Relaxed structures: FeCo8

A uniaxial stress strained FeCo8 along [110]. Positive strain is tensile. Indices refer to the conventional cell of the ordered crystal (I4/mmm). On the cubic axes of the simpler crystal in which Fe and Co aren't told apart, [110] is of the type <100>. The atoms and the rest of the lattice relaxed, so that the only stress is the imposed one.

FeCo8 (I4/mmm), -2% uniaxial strain along [110], spin-polarized, relaxed in PBEsol:
{"group": "Fmmm", "cell": {"a": 3.501, "b": 10.231, "c": 10.52}, "sites": [["Co", "8h", 0, 0.1688, 0.5], ["Co", "8i", 0, 0, 0.331], ["Co", "16m", 0, 0.1679, 0.1679], ["Fe", "4a", 0, 0, 0]]}

FeCo8 (I4/mmm), -1% uniaxial strain along [110], spin-polarized, relaxed in PBEsol:
{"group": "Fmmm", "cell": {"a": 3.487, "b": 10.335, "c": 10.478}, "sites": [["Co", "8h", 0, 0.1689, 0.5], ["Co", "8i", 0, 0, 0.331], ["Co", "16m", 0, 0.1679, 0.1679], ["Fe", "4a", 0, 0, 0]]}

FeCo8 (I4/mmm), +1% uniaxial strain along [110], spin-polarized, relaxed in PBEsol:
{"group": "Fmmm", "cell": {"a": 3.46, "b": 10.405, "c": 10.544}, "sites": [["Co", "8h", 0, 0.1689, 0.5], ["Co", "8i", 0, 0, 0.331], ["Co", "16m", 0, 0.168, 0.168], ["Fe", "4a", 0, 0, 0]]}

FeCo8 (I4/mmm), +2% uniaxial strain along [110], spin-polarized, relaxed in PBEsol:
{"group": "Fmmm", "cell": {"a": 3.447, "b": 10.374, "c": 10.648}, "sites": [["Co", "8h", 0, 0.169, 0.5], ["Co", "8i", 0, 0, 0.3309], ["Co", "16m", 0, 0.168, 0.168], ["Fe", "4a", 0, 0, 0]]}

FeCo8 (I4/mmm), +2% uniaxial strain along [110], other dimensions held, spin-polarized, relaxed in PBEsol:
{"group": "Fmmm", "cell": {"a": 3.473, "b": 10.44, "c": 10.648}, "sites": [["Co", "8h", 0, 0.1691, 0.5], ["Co", "8i", 0, 0, 0.3308], ["Co", "16m", 0, 0.168, 0.1681], ["Fe", "4a", 0, 0, 0]]}
